Relaxed structures: YVO4

In YVO4, one Y atom in 6 was replaced by Dy, Ta or W. All runs used one cell of 36 atoms, in which the atoms and the lattice relaxed.

YVO4 (I41/amd), relaxed in PBE0:
{"group": "I4_1/amd", "origin": 2, "cell": {"a": 7.122, "c": 6.262}, "sites": [["O", "16h", 0, 0.067, 0.2021], ["V", "4b", 0, 0.25, 0.375], ["Y", "4a", 0, 0.25, 0.875]]}

Dy substituting for Y in YVO4 (I41/amd), 1 in 6, spin-polarized, relaxed in PBEsol:
{"group": "I-4m2", "cell": {"a": 7.109, "c": 18.724}, "sites": [["Dy", "2c", 0, 0.5, 0.25], ["O", "8i", 0, 0.1846, 0.8915], ["O", "8i", 0, 0.1846, 0.2251], ["O", "8i", 0, 0.1846, 0.5582], ["O", "8i", 0, 0.3149, 0.3588], ["O", "8i", 0, 0.3153, 0.0249], ["O", "8i", 0, 0.3154, 0.6917], ["V", "2b", 0, 0, 0.5], ["V", "2d", 0, 0.5, 0.75], ["V", "4e", 0, 0, 0.1667], ["V", "4f", 0, 0.5, 0.0832], ["Y", "2a", 0, 0, 0], ["Y", "4e", 0, 0, 0.3335], ["Y", "4f", 0, 0.5, 0.5833]]}

Dy substituting for Y in YVO4 (I41/amd), 1 in 6, spin-polarized, relaxed in PBE0:
{"group": "I-4m2", "cell": {"a": 7.125, "c": 18.8}, "sites": [["Dy", "2c", 0, 0.5, 0.25], ["O", "8i", 0, 0.1827, 0.2246], ["O", "8i", 0, 0.1829, 0.8908], ["O", "8i", 0, 0.183, 0.5576], ["O", "8i", 0, 0.3163, 0.3598], ["O", "8i", 0, 0.3169, 0.0253], ["O", "8i", 0, 0.317, 0.6924], ["V", "2b", 0, 0, 0.5], ["V", "2d", 0, 0.5, 0.75], ["V", "4e", 0, 0, 0.1668], ["V", "4f", 0, 0.5, 0.083], ["Y", "2a", 0, 0, 0], ["Y", "4e", 0, 0, 0.3336], ["Y", "4f", 0, 0.5, 0.5834]]}

Dy substituting for Y in YVO4 (I41/amd), 1 in 6, spin-polarized, relaxed in HSE06:
{"group": "I-4m2", "cell": {"a": 7.127, "c": 18.799}, "sites": [["Dy", "2c", 0, 0.5, 0.25], ["O", "8i", 0, 0.1827, 0.2246], ["O", "8i", 0, 0.1828, 0.8908], ["O", "8i", 0, 0.183, 0.5576], ["O", "8i", 0, 0.3163, 0.3598], ["O", "8i", 0, 0.317, 0.0253], ["O", "8i", 0, 0.3171, 0.6924], ["V", "2b", 0, 0, 0.5], ["V", "2d", 0, 0.5, 0.75], ["V", "4e", 0, 0, 0.1668], ["V", "4f", 0, 0.5, 0.083], ["Y", "2a", 0, 0, 0], ["Y", "4e", 0, 0, 0.3336], ["Y", "4f", 0, 0.5, 0.5834]]}

Ta substituting for Y in YVO4 (I41/amd), 1 in 6, spin-polarized, relaxed in PBEsol:
{"group": "I-4m2", "cell": {"a": 7.011, "c": 18.657}, "sites": [["O", "8i", 0, 0.184, 0.5595], ["O", "8i", 0, 0.1855, 0.8919], ["O", "8i", 0, 0.1992, 0.2233], ["O", "8i", 0, 0.3133, 0.6918], ["O", "8i", 0, 0.3145, 0.0277], ["O", "8i", 0, 0.3264, 0.3442], ["Ta", "2c", 0, 0.5, 0.25], ["V", "2b", 0, 0, 0.5], ["V", "2d", 0, 0.5, 0.75], ["V", "4e", 0, 0, 0.1671], ["V", "4f", 0, 0.5, 0.0873], ["Y", "2a", 0, 0, 0], ["Y", "4e", 0, 0, 0.3325], ["Y", "4f", 0, 0.5, 0.5817]]}

W substituting for Y in YVO4 (I41/amd), 1 in 6, spin-polarized, relaxed in PBEsol (doubtful: the result may have an error that comes from the set-up or the analysis):
36
Lattice="-7.0151 0 -0.1227 0 -6.9441 0 3.6712 3.4721 9.459" pbc="T T T"
V -3.725 -3.472 0.013
O -2.245 0 0.384
O -4.867 0 0.469
O -5.217 -3.472 1.006
O -2.237 -3.472 1.038
W -0.177 -3.472 1.338
V -3.524 0 1.506
O -0.037 -5.542 1.973
O -0.037 -1.403 1.973
O -3.462 -5.631 2.597
O -3.462 -1.314 2.597
V 0.028 0 3.042
Y -3.12 -3.472 3.145
O -0.806 -3.472 3.268
O -5.194 -3.472 3.928
O 1.343 0 4.126
O -1.24 0 4.175
Y -3.465 0 4.605
V 0.301 -3.472 4.682
O -3.088 -4.779 5.134
O -3.088 -2.165 5.134
O 0.109 -4.763 5.783
O 0.109 -2.182 5.783
V -3.264 -3.472 6.21
Y 0.022 0 6.274
O -2.165 0 6.722
O 2.24 0 6.688
O 2.381 -3.472 7.348
O -2.061 -3.472 7.42
V -3.523 0 7.731
Y 0.152 -3.472 7.826
O -0.007 -1.291 8.343
O -0.007 1.291 8.343
O 3.431 -1.212 9.136
O 3.431 1.212 9.136
Y 3.634 -3.472 9.442
